Relaxed structures: In2GaAlN4

One point defect at a time was put into In2GaAlN4: N vacancy (next to 1 Al); N vacancy (next to 1 Ga and 3 In). The perfect cell has 32 atoms. Its lattice was held, and the atoms relaxed.

In2GaAlN4 (Pm), relaxed in PBE (VASP):
{"group": "Pm", "cell": {"a": 5.414, "b": 3.355, "c": 5.917, "beta": 90.23}, "sites": [["Al", "1b", 0.5045, 0.5, 0.1689], ["Ga", "1a", 0.0031, 0, 0.3288], ["In", "1a", 0.504, 0, 0.6549], ["In", "1b", 0.0029, 0.5, 0.8468], ["N", "1a", 0.1043, 0, 0.6438], ["N", "1a", 0.631, 0, 0.3016], ["N", "1b", 0.1472, 0.5, 0.1919], ["N", "1b", 0.6031, 0.5, 0.8634]]}

A neutral N vacancy (next to 1 Al) in In2GaAlN4 (Pm), 32-atom cell, spin-polarized, relaxed in PBE (VASP) (doubtful: the result may have an error that comes from the set-up or the analysis):
31
Lattice="-5.4019 0 -5.9063 5.4254 0 -5.9282 5.4136 -6.7095 -0.011" pbc="T T T"
N 0.831 -1.666 -10.707
N 3.453 -3.357 -10.034
Ga 5.478 -6.705 -9.893
In 8.166 -6.525 -8.017
N 0.57 -3.391 -8.031
N 5.984 -3.339 -8.019
N 0.57 -0.016 -8.008
In 2.728 -3.304 -7.914
In -2.685 -0.051 -7.903
In -0.128 -5.032 -6.797
In 5.423 -5.032 -6.847
N -2.157 -1.811 -6.754
In 0.022 -1.705 -6.831
In 5.436 -1.65 -6.842
N 3.257 -1.544 -6.765
N 3.272 -5.032 -6.749
Al 2.754 -5.032 -4.938
Al -2.667 -1.701 -4.931
Al 2.747 -1.654 -4.942
N 0.824 -5.032 -4.763
N 6.269 -5.032 -4.82
N 0.819 -1.689 -4.79
Al 8.159 -5.032 -4.708
N 3.456 -3.331 -4.214
N -1.958 -0.023 -4.203
N 8.855 -6.708 -4.128
Ga 0.053 -3.359 -3.964
Ga 5.448 -3.335 -3.998
Ga 0.034 -0.02 -3.987
N 5.972 -6.673 -2.125
In 2.741 -3.539 -2.088

A neutral N vacancy (next to 1 Ga and 3 In) in In2GaAlN4 (Pm), 32-atom cell, relaxed in PBE (VASP):
31
Lattice="-5.4019 0 -5.9063 5.4254 0 -5.9282 5.4136 -6.7095 -0.011" pbc="T T T"
N 0.832 -1.684 -10.722
N 3.447 -3.346 -10.056
Ga 0.08 0 -10.016
N 5.97 -3.479 -8.005
In 2.735 -3.341 -7.961
N 0.556 -3.231 -7.994
In 2.613 0 -7.993
In -2.699 0 -7.943
In 0.009 -4.983 -6.859
In 5.423 -1.727 -6.87
In 5.463 -5.226 -6.819
In 0.049 -1.484 -6.808
N 8.672 -5.06 -6.744
N 3.277 -5.022 -6.749
N -2.137 -1.687 -6.738
N 3.258 -1.649 -6.733
Al 2.761 -5.03 -4.934
Al 8.167 -5.02 -4.92
Al -2.652 -1.679 -4.923
Al 2.753 -1.69 -4.909
N 0.82 -5.026 -4.805
N 6.245 -5.02 -4.736
N 0.832 -1.69 -4.725
N 3.435 -3.364 -4.139
N -1.981 0 -4.149
N 3.481 0 -4.115
Ga 0.029 -3.364 -3.96
Ga 5.443 -3.345 -3.971
Ga 0.028 0 -3.956
N 0.551 0 -2.087
In 2.724 -3.368 -2.044
